Relaxed structures: BaPtSi3

In BaPtSi3, one Ba atom in 5 was replaced by K, Sr or La. All runs used one cell of 25 atoms, in which the atoms and the lattice relaxed.

K substituting for Ba in BaPtSi3 (I4mm), 1 in 5, relaxed in r2SCAN (VASP):
{"group": "I4", "cell": {"a": 9.843, "c": 10.065}, "sites": [["Ba", "8c", 0.1003, 0.7001, 0.6986], ["K", "2a", 0, 0, 0.1968], ["Pt", "2a", 0, 0, 0.5506], ["Pt", "8c", 0.1003, 0.7, 0.0513], ["Si", "2a", 0, 0, 0.8069], ["Si", "4b", 0, 0.5, 0.4429], ["Si", "8c", 0.0983, 0.1971, 0.9458], ["Si", "8c", 0.0986, 0.7032, 0.3051], ["Si", "8c", 0.0996, 0.1988, 0.4407]]}

K substituting for Ba in BaPtSi3 (I4mm), 1 in 5, relaxed in PBEsol (VASP):
{"group": "I4", "cell": {"a": 9.766, "c": 9.967}, "sites": [["Ba", "8c", 0.1004, 0.7, 0.6995], ["K", "2a", 0, 0, 0.1968], ["Pt", "2a", 0, 0, 0.5525], ["Pt", "8c", 0.1003, 0.6997, 0.0527], ["Si", "2a", 0, 0, 0.8044], ["Si", "4b", 0, 0.5, 0.4426], ["Si", "8c", 0.0991, 0.1984, 0.945], ["Si", "8c", 0.0991, 0.7027, 0.3035], ["Si", "8c", 0.0997, 0.1991, 0.4411]]}

La substituting for Ba in BaPtSi3 (I4mm), 1 in 5, relaxed in r2SCAN (VASP):
{"group": "I4", "cell": {"a": 9.87, "c": 9.963}, "sites": [["Ba", "8c", 0.0993, 0.7002, 0.6976], ["La", "2a", 0, 0, 0.2073], ["Pt", "2a", 0, 0, 0.5465], ["Pt", "8c", 0.0983, 0.7036, 0.0523], ["Si", "2a", 0, 0, 0.8024], ["Si", "4b", 0, 0.5, 0.4432], ["Si", "8c", 0.097, 0.1937, 0.9429], ["Si", "8c", 0.0992, 0.7015, 0.3062], ["Si", "8c", 0.1009, 0.201, 0.4419]]}

La substituting for Ba in BaPtSi3 (I4mm), 1 in 5, relaxed in PBEsol (VASP):
{"group": "I4", "cell": {"a": 9.79, "c": 9.865}, "sites": [["Ba", "8c", 0.0994, 0.7, 0.6985], ["La", "2a", 0, 0, 0.2069], ["Pt", "2a", 0, 0, 0.5482], ["Pt", "8c", 0.0985, 0.7032, 0.0535], ["Si", "2a", 0, 0, 0.8006], ["Si", "4b", 0, 0.5, 0.4431], ["Si", "8c", 0.0977, 0.195, 0.9423], ["Si", "8c", 0.0996, 0.7013, 0.3049], ["Si", "8c", 0.1008, 0.2009, 0.4419]]}
